SnReS3Te (P3m1)

This crystal was built from WMoS3Te (P3m1; itself made from MoS2 by substitution) by replacing Mo by Re, then replacing W by Sn.

How was it computed?
VASP relaxed the cell in PBE+D3(BJ), with PBE PAW potentials (S, Sn_d, Te, Re), a 500 eV cutoff, Gaussian smearing of 0.1 eV.

Computing times, on virtual CPUs of a shared server
Method | k-points | One run
PBE+D3(BJ) (VASP) | 14×14×3 | 2.7 min on 2 CPUs
One run is the wall time to compute the 6-atom cell from scratch, at fixed geometry with those k-points, plus any analysis of its bands, orbitals and charges, which differs between methods.

A machine-learned potential finds that this structure, once disturbed, distorts and gains at least 51 meV per atom. The density of states is a broadened average over interpolated bands, and can be 20% or more from the value at the Fermi level itself. The formation energy's elemental references include the S8 molecule.

Where are the atoms?
Trigonal, P3m1 (No. 156), with a = 3.307 Å, c = 13.710 Å
S 1c (2/3, 1/3, 0.6280), 1b (1/3, 2/3, 0.4267), 1c (2/3, 1/3, 0.8421)
Re 1b (1/3, 2/3, 0.7341)
Te 1b (1/3, 2/3, 0.0653)
Sn 1c (2/3, 1/3, 0.3038)

What does the calculation predict?
Method | Formation energy (eV/atom) | Volume per atom (Å³) | Density of states at E_F (states/eV per atom)
PBE+D3(BJ) | −0.203 | 21.64 | 0.50

It has no band gap in PBE+D3(BJ), and the states at the Fermi level are mainly Re d.